Computed properties of FeHg2Al3Ga3 (P-62m)

This crystal was built from FeZn2Al6 (P-62m) by replacing 50% of the Al by Ga in an ordered pattern, then replacing Zn by Hg.

GPAW relaxed the cell in PBEsol, with GPAW's PBE PAW data sets, plane waves to 550 eV, Gaussian smearing of 0.1 eV. That geometry also served for MS-B86bl (VASP). A copy was also relaxed with the machine-learned potential MACE-MPA-0 and r2SCAN (VASP).

Computing times, on virtual CPUs of a shared Intel Xeon server
Method | k-points | One run
PBEsol (GPAW) | 5×5×10 | 90 s on 4 CPUs
MS-B86bl (VASP) | 5×5×10 | not given
r2SCAN (VASP) | 5×5×10 | not given
MACE-MPA-0 | n/a | under 1 s on 1 CPU
One run is the wall time to compute the 9-atom cell from scratch, at fixed geometry with those k-points, plus any analysis of its bands, orbitals and charges, which differs between methods.

A machine-learned potential finds that this structure, once disturbed, distorts and gains at least 25 meV per atom. MS-B86bl is a meta-GGA “made simple”, meant for molecules on metals. The density of states is a broadened average over interpolated bands, and can be 20% or more from the value at the Fermi level itself. The spins were started parallel, and another order may lie lower.

{"space_group": "P-62m (No. 189)", "abc_angstrom": [7.23, 7.23, 3.395], "angles": [90, 90, 120], "sites": [["Ga", "3f", 0, 0.3497, 0], ["Al", "3g", 0, 0.754, 0.5], ["Fe", "1a", 0, 0, 0], ["Hg", "2d", 0.3333, 0.6667, 0.5]]}

Property | PBEsol | MACE-MPA-0 | MS-B86bl | r2SCAN
Formation energy (eV/atom) | −0.046 | −0.006 | n/a | n/a
Spin moment per atom (μB) | 0.06 | n/a | 0.12 | 0.17
Volume per atom (Å³) | 17.08 | 17.41 | n/a | n/a
Density of states at E_F (states/eV per atom) | 0.56 | n/a | 0.52 | 0.50

It has no band gap in PBEsol. Local-orbital PBEsol in the program SIESTA disagrees on the formation energy, giving −0.209 eV/atom.

At 0 K, MACE-MPA-0 finds almost no stiffness against one strain.